Relaxed structures: TmPd2Si2

Films of TmPd2Si2 with (100) faces were cut to different thicknesses. Each has the bulk's composition, and bare surfaces. The in-plane lattice was held at the bulk's, and all atoms relaxed.

TmPd2Si2 (I4/mmm), spin-polarized, relaxed in PBEsol:
{"group": "I4/mmm", "cell": {"a": 4.095, "c": 9.912}, "sites": [["Pd", "4d", 0, 0.5, 0.25], ["Si", "4e", 0, 0, 0.3829], ["Tm", "2a", 0, 0, 0]]}

The (100) surface of TmPd2Si2 (I4/mmm), 6.1 Å film, spin-polarized, relaxed in PBEsol:
15
Lattice="9.9119 0 0 0 4.0945 0 0 0 17.0941" pbc="T T F"
Si 1.195 2.047 6.393
Si 8.717 2.047 6.393
Pd 2.365 0 6.64
Pd 7.547 0 6.64
Tm 4.956 2.047 6.609
Tm 0 0 8.547
Si 3.787 0 8.547
Si 6.125 0 8.547
Pd 2.449 2.047 8.547
Pd 7.463 2.047 8.547
Pd 2.365 0 10.454
Pd 7.547 0 10.454
Tm 4.956 2.047 10.485
Si 1.195 2.047 10.701
Si 8.717 2.047 10.701
